Relaxed structures: GaB5N4P2

Hydrostatic pressure was applied to GaB5N4P2. The atoms and the lattice relaxed at each pressure.

GaB5N4P2 (Amm2), at 1.5 GPa, relaxed in PBE+D3(BJ) (VASP):
{"group": "Amm2", "cell": {"a": 6.317, "b": 2.813, "c": 15.087}, "sites": [["B", "2a", 0, 0, 0.3378], ["B", "2a", 0, 0, 0.9866], ["B", "2b", 0.5, 0, 0.3539], ["B", "2b", 0.5, 0, 0.6705], ["B", "2b", 0.5, 0, 0.9858], ["Ga", "2a", 0, 0, 0.6631], ["N", "2a", 0, 0, 0.2418], ["N", "2a", 0, 0, 0.5338], ["N", "2a", 0, 0, 0.8879], ["N", "2b", 0.5, 0, 0.4476], ["P", "2b", 0.5, 0, 0.1047], ["P", "2b", 0.5, 0, 0.7865]]}

GaB5N4P2 (Amm2), at 3 GPa, relaxed in PBE+D3(BJ) (VASP):
{"group": "Amm2", "cell": {"a": 6.147, "b": 2.807, "c": 15.067}, "sites": [["B", "2a", 0, 0, 0.338], ["B", "2a", 0, 0, 0.9869], ["B", "2b", 0.5, 0, 0.3537], ["B", "2b", 0.5, 0, 0.6704], ["B", "2b", 0.5, 0, 0.9855], ["Ga", "2a", 0, 0, 0.6632], ["N", "2a", 0, 0, 0.2421], ["N", "2a", 0, 0, 0.5339], ["N", "2a", 0, 0, 0.8881], ["N", "2b", 0.5, 0, 0.4475], ["P", "2b", 0.5, 0, 0.1045], ["P", "2b", 0.5, 0, 0.7863]]}

GaB5N4P2 (Amm2), at 4.5 GPa, relaxed in PBE+D3(BJ) (VASP):
{"group": "Amm2", "cell": {"a": 6.014, "b": 2.801, "c": 15.048}, "sites": [["B", "2a", 0, 0, 0.3382], ["B", "2a", 0, 0, 0.9871], ["B", "2b", 0.5, 0, 0.3536], ["B", "2b", 0.5, 0, 0.6703], ["B", "2b", 0.5, 0, 0.9853], ["Ga", "2a", 0, 0, 0.6633], ["N", "2a", 0, 0, 0.2423], ["N", "2a", 0, 0, 0.534], ["N", "2a", 0, 0, 0.8883], ["N", "2b", 0.5, 0, 0.4473], ["P", "2b", 0.5, 0, 0.1043], ["P", "2b", 0.5, 0, 0.7861]]}
